Relaxed structures: Pt2SSe3

The amount of Br in Pt2SSe3 was varied, by putting it in place of one Se atom (site 1 of 3) in cells of 54, 24 and 12 atoms. In each cell the atoms and the lattice relaxed.

Pt2SSe3 (P3m1), relaxed in LDA (Quantum ESPRESSO) (doubtful: it relaxed to a cell whose proportions differ from the given one's by over 8%):
{"group": "P3m1", "cell": {"a": 3.695, "c": 9.367}, "sites": [["Pt", "1b", "1/3", "2/3", 0.5046], ["Pt", "1b", "1/3", "2/3", 0.9908], ["S", "1a", 0, 0, 0.869], ["Se", "1a", 0, 0, 0.3679], ["Se", "1c", "2/3", "1/3", 0.1261], ["Se", "1c", "2/3", "1/3", 0.6417]]}

Br substituting for Se (site 1 of 3) in Pt2SSe3 (P3m1), 3.7% Br, relaxed in r2SCAN+rVV10 (VASP):
{"group": "R3m", "cell": {"a": 11.062, "c": 31.655}, "sites": [["Br", "3a", 0, 0, 0.1215], ["Pt", "9b", 0.2203, 0.4406, 0.837], ["Pt", "9b", 0.2217, 0.4434, 0.6623], ["Pt", "9b", 0.2218, 0.1109, 0.8371], ["Pt", "9b", 0.222, 0.111, 0.5029], ["Pt", "9b", 0.2221, 0.1111, 0.6625], ["Pt", "9b", 0.2222, 0.1111, 0.3288], ["S", "3a", 0, 0, 0.2915], ["S", "3a", 0, 0, 0.6252], ["S", "3a", 0, 0, 0.9578], ["S", "18c", 0, 0.333, 0.6251], ["Se", "3a", 0, 0, 0.4606], ["Se", "3a", 0, 0, 0.7946], ["Se", "9b", 0.1106, 0.2211, 0.5448], ["Se", "9b", 0.1107, 0.5553, 0.7035], ["Se", "9b", 0.1108, 0.5554, 0.5452], ["Se", "9b", 0.1109, 0.5554, 0.8783], ["Se", "9b", 0.1109, 0.2219, 0.3703], ["Se", "9b", 0.111, 0.2219, 0.7039], ["Se", "18c", 0.0015, 0.3343, 0.4613]]}

Br substituting for Se (site 1 of 3) in Pt2SSe3 (P3m1), 3.7% Br, relaxed in rev-vdW-DF2 (VASP):
{"group": "R3m", "cell": {"a": 11.202, "c": 29.925}, "sites": [["Br", "3a", 0, 0, 0.88], ["Pt", "9b", 0.107, 0.5535, 0.4968], ["Pt", "9b", 0.1098, 0.5549, 0.6704], ["Pt", "9b", 0.1109, 0.2218, 0.1638], ["Pt", "9b", 0.111, 0.222, 0.4979], ["Pt", "9b", 0.111, 0.222, 0.3369], ["Pt", "9b", 0.111, 0.222, 0.6707], ["S", "3a", 0, 0, 0.0437], ["S", "3a", 0, 0, 0.3762], ["S", "3a", 0, 0, 0.7099], ["S", "18c", 0, 0.333, 0.3762], ["Se", "3a", 0, 0, 0.2086], ["Se", "3a", 0, 0, 0.5424], ["Se", "9b", 0.2214, 0.1107, 0.4537], ["Se", "9b", 0.2215, 0.443, 0.6273], ["Se", "9b", 0.2216, 0.1108, 0.1198], ["Se", "9b", 0.2218, 0.4436, 0.4533], ["Se", "9b", 0.222, 0.111, 0.6269], ["Se", "9b", 0.2221, 0.111, 0.2933], ["Se", "18c", 0.0001, 0.3325, 0.2082]]}

Br substituting for Se (site 1 of 3) in Pt2SSe3 (P3m1), 8.33% Br, relaxed in r2SCAN+rVV10 (VASP):
{"group": "P3m1", "cell": {"a": 7.374, "c": 10.574}, "sites": [["Br", "1a", 0, 0, 0.3676], ["Pt", "1c", "2/3", "1/3", 0.5118], ["Pt", "1c", "2/3", "1/3", 0.9811], ["Pt", "3d", 0.1667, 0.3334, 0.9854], ["Pt", "3d", 0.1704, 0.3409, 0.5154], ["S", "1a", 0, 0, 0.8743], ["S", "3d", 0.0037, 0.5018, 0.8723], ["Se", "1b", "1/3", "2/3", 0.1094], ["Se", "1b", "1/3", "2/3", 0.6392], ["Se", "3d", 0.0016, 0.5008, 0.3865], ["Se", "3d", 0.3342, 0.1671, 0.6378], ["Se", "3d", 0.3369, 0.1684, 0.1082]]}

Br substituting for Se (site 1 of 3) in Pt2SSe3 (P3m1), 8.33% Br, relaxed in rev-vdW-DF2 (VASP):
{"group": "P3m1", "cell": {"a": 7.458, "c": 10.102}, "sites": [["Br", "1a", 0, 0, 0.3618], ["Pt", "1c", "2/3", "1/3", 0.5097], ["Pt", "1c", "2/3", "1/3", 0.9825], ["Pt", "3d", 0.1667, 0.3335, 0.9872], ["Pt", "3d", 0.1699, 0.3398, 0.5133], ["S", "1a", 0, 0, 0.8709], ["S", "3d", 0.0037, 0.5018, 0.8691], ["Se", "1b", "1/3", "2/3", 0.1169], ["Se", "1b", "1/3", "2/3", 0.6428], ["Se", "3d", 0.0016, 0.5008, 0.379], ["Se", "3d", 0.334, 0.167, 0.6416], ["Se", "3d", 0.3373, 0.1686, 0.1149]]}

Br substituting for Se (site 1 of 3) in Pt2SSe3 (P3m1), 16.7% Br, relaxed in r2SCAN+rVV10 (VASP):
12
Lattice="3.6879 0 0 -1.8439 3.1938 0 0 0 21.1907" pbc="T T T"
Se 1.844 1.065 1.053
Br 0 0 4.045
Pt 0 2.129 5.743
Se 1.844 1.065 6.974
S 0 0 9.312
Pt 0 2.129 10.501
Se 1.844 1.065 11.81
Se 0 0 14.548
Pt 0 2.129 15.873
Se 1.844 1.065 17.195
S 0 0 19.756
Pt 0 2.129 20.929

Br substituting for Se (site 1 of 3) in Pt2SSe3 (P3m1), 16.7% Br, relaxed in rev-vdW-DF2 (VASP):
12
Lattice="3.7266 0 0 -1.8633 3.2273 0 0 0 20.3471" pbc="T T T"
Se 1.863 1.076 1.001
Br 0 0 3.833
Pt 0 2.152 5.495
Se 1.863 1.076 6.747
S 0 0 8.966
Pt 0 2.152 10.157
Se 1.863 1.076 11.461
Se 0 0 13.911
Pt 0 2.152 15.234
Se 1.863 1.076 16.553
S 0 0 18.866
Pt 0 2.152 20.031

Br substituting for Se (site 1 of 3) in Pt2SSe3 (P3m1), 16.7% Br, relaxed in LDA (Quantum ESPRESSO) (doubtful: it relaxed to a cell whose proportions differ from the given one's by over 8%):
12
Lattice="3.6837 0 0 -1.8418 3.1901 0 0 0 19.4011" pbc="T T T"
Se 1.842 1.063 0.977
Br 0 0 3.623
Pt 0 2.127 5.211
Se 1.842 1.063 6.442
S 0 0 8.54
Pt 0 2.127 9.702
Se 1.842 1.063 10.974
Se 0 0 13.241
Pt 0 2.127 14.528
Se 1.842 1.063 15.817
S 0 0 17.958
Pt 0 2.127 19.094
